Computed properties of Hf4Rh3Zn (I4/mmm)

The starting structure is a calculated one from the Alexandria database (agm005949676).

Structure relaxed by r2SCAN in our DFT code. Also run on that structure: the hybrid HSE06 (our DFT code). Relaxed separately: PBEsol (our DFT code) and the machine-learned potential SevenNet-l3i5.

Computing times, on virtual CPUs of a shared AMD EPYC server
Method | k-points | One run
r2SCAN (our DFT code) | 8×8×8 | 83 s on 1 CPU
r2SCAN (VASP) | 8×8×8 | not given
PBEsol (our DFT code) | 8×8×8 | 52 s on 1 CPU
r2SCAN+SOC (our DFT code) | 8×8×8 | 98 s on 2 CPUs
HSE06 (our DFT code) | 8×8×8 | 51 s on 16 CPUs
SevenNet-l3i5 | n/a | under 1 s on 1 CPU
One run is the wall time to compute the 8-atom cell from scratch, at fixed geometry with those k-points, plus any analysis of its bands, orbitals and charges, which differs between methods.

HSE06 tends to make a metal's bands too wide and its moments too large, so a GGA is often nearer to measurement. The density of states is a broadened average over interpolated bands, and can be 20% or more from the value at the Fermi level itself.

Property | Method and value
Formation energy (eV/atom) | r2SCAN gives −0.702, PBEsol gives −0.649, SevenNet-l3i5 gives −0.723
Volume per atom (Å³) | r2SCAN gives 17.59, PBEsol gives 17.16, SevenNet-l3i5 gives 17.81
Bulk modulus (GPa) | PBEsol gives 154
Density of states at E_F (states/eV per atom) | r2SCAN gives 0.57, HSE06 gives 0.40, PBEsol gives 0.72
Shear modulus (GPa) | PBEsol gives 44
Debye temperature from elasticity (K) | PBEsol gives 238
Highest phonon at Γ (cm⁻¹) | PBEsol gives 188, SevenNet-l3i5 gives 156

It has no band gap in r2SCAN, and the states at the Fermi level are mainly Hf d and Rh d. It has none in HSE06 either.

At 0 K, PBEsol finds no imaginary vibration at the zone centre, though SevenNet-l3i5 finds it unstable, with imaginary vibration at the zone centre (down to 39i cm⁻¹).

The crystal is tetragonal (I4/mmm). Its primitive cell in fractional coordinates:
a, b, c = 4.636, 4.636, 7.32 Å; α, β, γ = 108.46°, 71.54°, 90°
Zn 0.5 0.5 0
Rh 0 0 0
Rh 0.2694 0.7306 0.4612
Rh 0.7306 0.2694 0.5388
Hf 0.6258 0.8742 0.7484
Hf 0.3742 0.1258 0.2516
Hf 0.1258 0.3742 0.7484
Hf 0.8742 0.6258 0.2516